MoW2S8 (P-3m1)

MoW2S8 was built from HfW2O8 (P-3m1) by replacing O by S, then replacing Hf by Sn, then replacing Sn by Mo.

We optimised the atoms and lattice with plane-wave rev-vdW-DF2 in VASP, keeping the symmetry. We then ran the hybrid HSE06+D3(BJ) (VASP) on the result. For comparison we relaxed it with r2SCAN+D3(BJ) (GPAW).

Computing times, on virtual CPUs of a shared Intel Xeon server
Method | k-points | One run
rev-vdW-DF2 (VASP) | 5×5×5 | not given
r2SCAN+D3(BJ) (GPAW) | 5×5×5 | 5.3 min on 8 CPUs
MS1 (VASP) | 5×5×5 | not given
HSEsol (VASP) | 3×3×3 | not given
HSE06+D3(BJ) (VASP) | 6×6×6 | not given
PBEsol+DMFT (w2dynamics) | 6×6×6 | not given
One run is the wall time to compute the 11-atom cell from scratch, at fixed geometry with those k-points, plus any analysis of its bands, orbitals and charges, which differs between methods. HSE06+D3(BJ) (VASP) takes its exact exchange from every second k-point along each axis. DMFT's k-points and times are for primitive cells, which can have fewer atoms, and one run covers its bands and all the iterations of its loop.

A machine-learned potential finds that this structure, once disturbed, distorts and gains at least 55 meV per atom. The formation energy's elemental references include the S8 molecule. HSE06+D3(BJ) tends to make a metal's bands too wide and its moments too large, so a GGA is often nearer to measurement. The density of states is a broadened average over interpolated bands, and can be 20% or more from the value at the Fermi level itself.

data_MoW2S8
_symmetry_space_group_name_H-M 'P-3m1'
_symmetry_Int_Tables_number 164
_cell_length_a 7.126
_cell_length_b 7.126
_cell_length_c 5.482
_cell_angle_alpha 90
_cell_angle_beta 90
_cell_angle_gamma 120
loop_
_atom_site_label
_atom_site_fract_x
_atom_site_fract_y
_atom_site_fract_z
S1 0.6667 0.3333 0.2689
S2 0.1571 0.3141 0.2514
Mo1 0 0 0
W1 0.3333 0.6667 0.3383

Property | rev-vdW-DF2 | HSE06+D3(BJ) | r2SCAN+D3(BJ)
Formation energy (eV/atom) | −0.278 | n/a | −0.355
Volume per atom (Å³) | 21.92 | n/a | 23.21
Density of states within 0.4 eV of E_F (states/eV per atom) | 0.48 | 0.33 | 0.46

It has no band gap in rev-vdW-DF2, and the states at the Fermi level are mainly Mo d and S p. It has none in HSE06+D3(BJ) either. Local-orbital vdW-DF2 in the program SIESTA has no result, as it relaxes the crystal to another structure. Dynamical mean-field theory (PBEsol+DMFT in w2dynamics; U = 3.2 eV and J = 0.53 eV on Mo d; a static U of 3 eV on S p) describes the paramagnet at 600 K. Such results depend on U and J, and some true Mott insulators stay metals. The paramagnet is a Fermi liquid. It has a mass enhancement of 1.3 and no large unscreened d moment.